Computed properties of In2Ga2Al2N3AsP2 (P1)

In2Ga2Al2N3AsP2 was modelled from Ga4Al2N3P3 (R3; itself made from GaN by substitution) by replacing 33.3% of the P by As in an ordered pattern, then replacing 50% of the Ga by In in an ordered pattern.

Structure relaxed by r2SCAN in the program VASP. Relaxed separately: PBEsol (VASP) and the machine-learned potential PET-OMat-S.

Computing times, on virtual CPUs of a shared Intel Xeon server
Method | k-points | One run
r2SCAN (VASP) | 6×6×6 | 3.7 min on 16 CPUs
PBEsol (VASP) | 6×6×6 | 3 min on 8 CPUs
r2SCAN-L (VASP) | 6×6×6 | 4.7 min on 8 CPUs
HSE06 (VASP) | 6×6×6 | 1.9 h on 16 CPUs
PET-OMat-S | n/a | under 1 s on 1 CPU
One run is the wall time to compute the 12-atom cell from scratch, at fixed geometry with those k-points, plus any analysis of its bands, orbitals and charges, which differs between methods. HSE06 (VASP) takes its exact exchange from every second k-point along each axis.

The formation energy's elemental references include orthorhombic P. The density of states is a broadened average over interpolated bands, and can be 20% or more from the value at the Fermi level itself.

The crystal is triclinic (P1). Its primitive cell in POSCAR format:
In2Ga2Al2N3AsP2
1.0
-0.0122 3.5779 -5.999
3.126 -1.8469 -6.0272
-3.1281 -1.8341 -6.0321
N Al As P Ga In
3 2 1 2 2 2
Direct
0.6614 0.0451 0.4146
0.0495 0.4157 0.6653
0.4115 0.655 0.0417
0.6843 0.679 0.6886
0.341 0.3465 0.3447
0.8965 0.8773 0.8474
0.1819 0.2289 0.2057
0.5562 0.5256 0.5722
0.7993 0.1695 0.4788
0.1701 0.4824 0.804
0.0153 0.0144 0.013
0.483 0.8107 0.174

Method | Formation energy (eV/atom) | Volume per atom (Å³) | Bulk modulus (GPa) | Density of states within 0.4 eV of E_F (states/eV per atom)
r2SCAN | −0.390 | 17.00 | n/a | 0.09
PBEsol | −0.292 | 16.88 | n/a | 0.14
PET-OMat-S | −0.267 | 17.46 | 90 | n/a

It has no band gap in r2SCAN. It has none in HSE06 either.

At 0 K, PET-OMat-S finds no imaginary vibration at the zone centre. Its r2SCAN energy of mixing from Ga4Al2N3AsP2 and In4Al2N3AsP2 in the R3 structure is −57 meV/atom.